Relaxed structures: ScPt2Zn3

Biaxial strain was applied to ScPt2Zn3 in the (0001) plane. Positive strain is tensile. Indices refer to the conventional cell of the ordered crystal (P6/mmm). The atoms and the rest of the lattice relaxed, so that the only stress is the imposed one.

ScPt2Zn3 (P6/mmm), relaxed in N12 (VASP):
{"group": "P6/mmm", "cell": {"a": 5.092, "c": 4.277}, "sites": [["Pt", "2c", "1/3", "2/3", 0], ["Sc", "1a", 0, 0, 0], ["Zn", "3g", 0, 0.5, 0.5]]}

ScPt2Zn3 (P6/mmm), relaxed in r2SCAN+D3(BJ) (our DFT code):
{"group": "P6/mmm", "cell": {"a": 5.069, "c": 4.272}, "sites": [["Pt", "2c", "1/3", "2/3", 0], ["Sc", "1a", 0, 0, 0], ["Zn", "3g", 0, 0.5, 0.5]]}

ScPt2Zn3 (P6/mmm), relaxed in HISS (our DFT code):
{"group": "P6/mmm", "cell": {"a": 5.117, "c": 4.287}, "sites": [["Pt", "2c", "1/3", "2/3", 0], ["Sc", "1a", 0, 0, 0], ["Zn", "3g", 0, 0.5, 0.5]]}

ScPt2Zn3 (P6/mmm), relaxed in WC (SIESTA):
{"group": "P6/mmm", "cell": {"a": 5.057, "c": 4.289}, "sites": [["Pt", "2c", "1/3", "2/3", 0], ["Sc", "1a", 0, 0, 0], ["Zn", "3g", 0, 0.5, 0.5]]}

ScPt2Zn3 (P6/mmm), -0.5% biaxial strain in the (0001) plane, relaxed in r2SCAN (our DFT code):
{"group": "P6/mmm", "cell": {"a": 5.077, "c": 4.302}, "sites": [["Pt", "2c", "1/3", "2/3", 0], ["Sc", "1a", 0, 0, 0], ["Zn", "3g", 0, 0.5, 0.5]]}

ScPt2Zn3 (P6/mmm), -0.5% biaxial strain in the (0001) plane, relaxed in PBEsol (our DFT code):
{"group": "P6/mmm", "cell": {"a": 5.045, "c": 4.29}, "sites": [["Pt", "2c", "1/3", "2/3", 0], ["Sc", "1a", 0, 0, 0], ["Zn", "3g", 0, 0.5, 0.5]]}

ScPt2Zn3 (P6/mmm), -0.5% biaxial strain in the (0001) plane, relaxed in N12 (VASP):
{"group": "P6/mmm", "cell": {"a": 5.066, "c": 4.293}, "sites": [["Pt", "2c", "1/3", "2/3", 0], ["Sc", "1a", 0, 0, 0], ["Zn", "3g", 0, 0.5, 0.5]]}

ScPt2Zn3 (P6/mmm), -0.5% biaxial strain in the (0001) plane, relaxed in r2SCAN+D3(BJ) (our DFT code):
{"group": "P6/mmm", "cell": {"a": 5.044, "c": 4.287}, "sites": [["Pt", "2c", "1/3", "2/3", 0], ["Sc", "1a", 0, 0, 0], ["Zn", "3g", 0, 0.5, 0.5]]}

ScPt2Zn3 (P6/mmm), -0.5% biaxial strain in the (0001) plane, relaxed in HISS (our DFT code):
{"group": "P6/mmm", "cell": {"a": 5.091, "c": 4.304}, "sites": [["Pt", "2c", "1/3", "2/3", 0], ["Sc", "1a", 0, 0, 0], ["Zn", "3g", 0, 0.5, 0.5]]}

ScPt2Zn3 (P6/mmm), -0.5% biaxial strain in the (0001) plane, relaxed in HSE06 (our DFT code):
{"group": "P6/mmm", "cell": {"a": 5.108, "c": 4.314}, "sites": [["Pt", "2c", "1/3", "2/3", 0], ["Sc", "1a", 0, 0, 0], ["Zn", "3g", 0, 0.5, 0.5]]}

ScPt2Zn3 (P6/mmm), +0.5% biaxial strain in the (0001) plane, relaxed in r2SCAN (our DFT code):
{"group": "P6/mmm", "cell": {"a": 5.128, "c": 4.272}, "sites": [["Pt", "2c", "1/3", "2/3", 0], ["Sc", "1a", 0, 0, 0], ["Zn", "3g", 0, 0.5, 0.5]]}

ScPt2Zn3 (P6/mmm), +0.5% biaxial strain in the (0001) plane, relaxed in PBEsol (our DFT code):
{"group": "P6/mmm", "cell": {"a": 5.096, "c": 4.261}, "sites": [["Pt", "2c", "1/3", "2/3", 0], ["Sc", "1a", 0, 0, 0], ["Zn", "3g", 0, 0.5, 0.5]]}

ScPt2Zn3 (P6/mmm), +0.5% biaxial strain in the (0001) plane, relaxed in N12 (VASP):
{"group": "P6/mmm", "cell": {"a": 5.117, "c": 4.262}, "sites": [["Pt", "2c", "1/3", "2/3", 0], ["Sc", "1a", 0, 0, 0], ["Zn", "3g", 0, 0.5, 0.5]]}

ScPt2Zn3 (P6/mmm), +0.5% biaxial strain in the (0001) plane, relaxed in r2SCAN+D3(BJ) (our DFT code):
{"group": "P6/mmm", "cell": {"a": 5.094, "c": 4.256}, "sites": [["Pt", "2c", "1/3", "2/3", 0], ["Sc", "1a", 0, 0, 0], ["Zn", "3g", 0, 0.5, 0.5]]}

ScPt2Zn3 (P6/mmm), +0.5% biaxial strain in the (0001) plane, relaxed in HISS (our DFT code):
{"group": "P6/mmm", "cell": {"a": 5.142, "c": 4.269}, "sites": [["Pt", "2c", "1/3", "2/3", 0], ["Sc", "1a", 0, 0, 0], ["Zn", "3g", 0, 0.5, 0.5]]}

ScPt2Zn3 (P6/mmm), +0.5% biaxial strain in the (0001) plane, relaxed in HSE06 (our DFT code):
{"group": "P6/mmm", "cell": {"a": 5.16, "c": 4.28}, "sites": [["Pt", "2c", "1/3", "2/3", 0], ["Sc", "1a", 0, 0, 0], ["Zn", "3g", 0, 0.5, 0.5]]}

ScPt2Zn3 (P6/mmm), +1% biaxial strain in the (0001) plane, relaxed in r2SCAN (our DFT code):
{"group": "P6/mmm", "cell": {"a": 5.154, "c": 4.256}, "sites": [["Pt", "2c", "1/3", "2/3", 0], ["Sc", "1a", 0, 0, 0], ["Zn", "3g", 0, 0.5, 0.5]]}

ScPt2Zn3 (P6/mmm), +1% biaxial strain in the (0001) plane, relaxed in PBEsol (our DFT code):
{"group": "P6/mmm", "cell": {"a": 5.122, "c": 4.246}, "sites": [["Pt", "2c", "1/3", "2/3", 0], ["Sc", "1a", 0, 0, 0], ["Zn", "3g", 0, 0.5, 0.5]]}

ScPt2Zn3 (P6/mmm), +1% biaxial strain in the (0001) plane, relaxed in N12 (VASP):
{"group": "P6/mmm", "cell": {"a": 5.143, "c": 4.247}, "sites": [["Pt", "2c", "1/3", "2/3", 0], ["Sc", "1a", 0, 0, 0], ["Zn", "3g", 0, 0.5, 0.5]]}

ScPt2Zn3 (P6/mmm), +1% biaxial strain in the (0001) plane, relaxed in r2SCAN+D3(BJ) (our DFT code):
{"group": "P6/mmm", "cell": {"a": 5.12, "c": 4.241}, "sites": [["Pt", "2c", "1/3", "2/3", 0], ["Sc", "1a", 0, 0, 0], ["Zn", "3g", 0, 0.5, 0.5]]}

ScPt2Zn3 (P6/mmm), +1% biaxial strain in the (0001) plane, relaxed in HISS (our DFT code):
{"group": "P6/mmm", "cell": {"a": 5.168, "c": 4.252}, "sites": [["Pt", "2c", "1/3", "2/3", 0], ["Sc", "1a", 0, 0, 0], ["Zn", "3g", 0, 0.5, 0.5]]}

ScPt2Zn3 (P6/mmm), +1% biaxial strain in the (0001) plane, relaxed in HSE06 (our DFT code):
{"group": "P6/mmm", "cell": {"a": 5.185, "c": 4.262}, "sites": [["Pt", "2c", "1/3", "2/3", 0], ["Sc", "1a", 0, 0, 0], ["Zn", "3g", 0, 0.5, 0.5]]}

ScPt2Zn3 (P6/mmm), +1% biaxial strain in the (0001) plane, relaxed in WC (SIESTA):
{"group": "P6/mmm", "cell": {"a": 5.108, "c": 4.26}, "sites": [["Pt", "2c", "1/3", "2/3", 0], ["Sc", "1a", 0, 0, 0], ["Zn", "3g", 0, 0.5, 0.5]]}

ScPt2Zn3 (P6/mmm), +1% biaxial strain in the (0001) plane, other dimensions held, relaxed in r2SCAN (our DFT code):
{"group": "P6/mmm", "cell": {"a": 5.154, "c": 4.288}, "sites": [["Pt", "2c", "1/3", "2/3", 0], ["Sc", "1a", 0, 0, 0], ["Zn", "3g", 0, 0.5, 0.5]]}

ScPt2Zn3 (P6/mmm), +1% biaxial strain in the (0001) plane, other dimensions held, relaxed in PBEsol (our DFT code):
{"group": "P6/mmm", "cell": {"a": 5.122, "c": 4.276}, "sites": [["Pt", "2c", "1/3", "2/3", 0], ["Sc", "1a", 0, 0, 0], ["Zn", "3g", 0, 0.5, 0.5]]}

ScPt2Zn3 (P6/mmm), +1% biaxial strain in the (0001) plane, other dimensions held, relaxed in N12 (VASP):
{"group": "P6/mmm", "cell": {"a": 5.143, "c": 4.278}, "sites": [["Pt", "2c", "1/3", "2/3", 0], ["Sc", "1a", 0, 0, 0], ["Zn", "3g", 0, 0.5, 0.5]]}

ScPt2Zn3 (P6/mmm), +1% biaxial strain in the (0001) plane, other dimensions held, relaxed in r2SCAN+D3(BJ) (our DFT code):
{"group": "P6/mmm", "cell": {"a": 5.12, "c": 4.271}, "sites": [["Pt", "2c", "1/3", "2/3", 0], ["Sc", "1a", 0, 0, 0], ["Zn", "3g", 0, 0.5, 0.5]]}

ScPt2Zn3 (P6/mmm), +1% biaxial strain in the (0001) plane, other dimensions held, relaxed in HISS (our DFT code):
{"group": "P6/mmm", "cell": {"a": 5.168, "c": 4.287}, "sites": [["Pt", "2c", "1/3", "2/3", 0], ["Sc", "1a", 0, 0, 0], ["Zn", "3g", 0, 0.5, 0.5]]}

ScPt2Zn3 (P6/mmm), +1% biaxial strain in the (0001) plane, other dimensions held, relaxed in HSE06 (our DFT code):
{"group": "P6/mmm", "cell": {"a": 5.185, "c": 4.297}, "sites": [["Pt", "2c", "1/3", "2/3", 0], ["Sc", "1a", 0, 0, 0], ["Zn", "3g", 0, 0.5, 0.5]]}
